Relaxed structures: ScTiCo4

In ScTiCo4, one Ti atom in 4 was replaced by Hf or Ta. All runs used one cell of 24 atoms, in which the atoms and the lattice relaxed.

ScTiCo4 (F-43m), spin-polarized, relaxed in PBE (VASP):
{"group": "F-43m", "cell": {"a": 6.769}, "sites": [["Co", "16e", 0.125, 0.125, 0.625], ["Sc", "4c", 0.25, 0.25, 0.25], ["Ti", "4a", 0, 0, 0]]}

Hf substituting for Ti in ScTiCo4 (F-43m), 1 in 4, spin-polarized, relaxed in PBE (VASP):
{"group": "P-43m", "cell": {"a": 6.796}, "sites": [["Co", "4e", 0.375, 0.375, 0.625], ["Co", "12i", 0.126, 0.126, 0.623], ["Hf", "1a", 0, 0, 0], ["Sc", "4e", 0.2538, 0.2538, 0.2538], ["Ti", "3c", 0, 0.5, 0.5]]}

Ta substituting for Ti in ScTiCo4 (F-43m), 1 in 4, spin-polarized, relaxed in PBE (VASP):
{"group": "P-43m", "cell": {"a": 6.77}, "sites": [["Co", "4e", 0.3748, 0.3748, 0.6252], ["Co", "12i", 0.1239, 0.1239, 0.6267], ["Sc", "4e", 0.2529, 0.2529, 0.2529], ["Ta", "1a", 0, 0, 0], ["Ti", "3c", 0, 0.5, 0.5]]}
